Relaxed structures: FeCoB2

In FeCoB2, every Fe atom was replaced by Cr, Mn, Ni or Pt. Each began in the structure of FeCoB2, and the atoms and the lattice relaxed within its symmetry.

PtCoB2 (Pmn21), held on the lattice of FeCoB2, relaxed in PBEsol (VASP):
{"group": "Pmn2_1", "cell": {"a": 2.985, "b": 5.215, "c": 3.924}, "sites": [["B", "2a", 0, 0.2496, 0.6256], ["B", "2a", 0, 0.6829, 0.8845], ["Co", "2a", 0, 0.5677, 0.3726], ["Pt", "2a", 0, 0.0894, 0.1173]]}
